Relaxed structures: MgCu3

Films of MgCu3 with (11-20) faces were cut to different thicknesses. Each has the bulk's composition, and bare surfaces. Indices refer to the conventional cell of the ordered crystal (R-3m). On the cubic axes of the simpler crystal in which Mg and Cu aren't told apart, (11-20) is of the type {110}. The in-plane lattice was held at the bulk's, and all atoms relaxed.

The (11-20) surface of MgCu3 (R-3m), 4.1 Å film, relaxed in PBEsol (VASP):
12
Lattice="8.4942 0.0109 0 -0.863 4.5931 0 0 0 15.7061" pbc="T T F"
Mg 4.247 0.005 6.184
Cu 1.784 1.198 6.672
Cu -0.432 2.297 6.692
Cu 5.847 3.406 6.672
Cu 0 0 7.853
Cu 6.224 1.057 7.853
Mg 3.816 2.302 7.853
Cu 1.408 3.547 7.853
Cu 1.784 1.198 9.034
Cu -0.432 2.297 9.014
Cu 5.847 3.406 9.034
Mg 4.247 0.005 9.522

The (11-20) surface of MgCu3 (R-3m), 5.4 Å film, relaxed in PBEsol (VASP):
16
Lattice="8.4942 0.0109 0 -0.863 4.5931 0 0 0 17.0591" pbc="T T F"
Mg 4.247 0.005 6.08
Cu 1.778 1.202 6.805
Cu -0.432 2.297 6.779
Cu 5.853 3.402 6.805
Cu 6.212 1.056 7.756
Mg 3.816 2.302 7.754
Cu 1.419 3.548 7.756
Cu 0 0 7.88
Cu -0.432 2.297 9.179
Mg 4.247 0.005 9.305
Cu 1.85 1.252 9.303
Cu 5.781 3.352 9.303
Cu 0 0 10.28
Cu 6.284 1.106 10.254
Cu 1.347 3.498 10.254
Mg 3.816 2.302 10.979

The (11-20) surface of MgCu3 (R-3m), 6.8 Å film, relaxed in PBEsol (VASP):
20
Lattice="8.4942 0.0109 0 -0.863 4.5931 0 0 0 18.4122" pbc="T T F"
Mg 4.247 0.005 5.992
Cu 1.765 1.12 6.771
Cu -0.432 2.297 6.82
Cu 5.866 3.484 6.771
Mg 3.816 2.302 7.63
Cu 6.23 1.101 7.876
Cu 1.402 3.503 7.876
Cu 0 0 7.96
Mg 4.247 0.005 9.206
Cu 1.844 1.236 9.206
Cu -0.432 2.297 9.206
Cu 5.787 3.368 9.206
Cu 0 0 10.452
Cu 6.23 1.101 10.536
Cu 1.402 3.503 10.536
Mg 3.816 2.302 10.782
Cu 1.765 1.12 11.641
Cu -0.432 2.297 11.592
Cu 5.866 3.484 11.641
Mg 4.247 0.005 12.421

The (11-20) surface of MgCu3 (R-3m), 8.1 Å film, relaxed in PBEsol (VASP):
24
Lattice="8.4942 0.0109 0 -0.863 4.5931 0 0 0 19.7652" pbc="T T F"
Mg 4.247 0.005 6.02
Cu 1.756 1.102 6.839
Cu -0.432 2.297 6.829
Cu 5.875 3.502 6.839
Mg 3.816 2.302 7.598
Cu 6.228 1.132 7.859
Cu 1.403 3.472 7.859
Cu 0 0 8.037
Mg 4.247 0.005 9.11
Cu 1.829 1.229 9.315
Cu -0.432 2.297 9.253
Cu 5.802 3.375 9.315
Cu 0 0 10.513
Cu 6.234 1.079 10.451
Cu 1.397 3.525 10.451
Mg 3.816 2.302 10.655
Cu -0.432 2.297 11.728
Cu 1.834 1.176 11.906
Cu 5.797 3.428 11.906
Mg 4.247 0.005 12.167
Cu 0 0 12.937
Cu 6.307 1.205 12.927
Cu 1.324 3.399 12.927
Mg 3.816 2.302 13.745
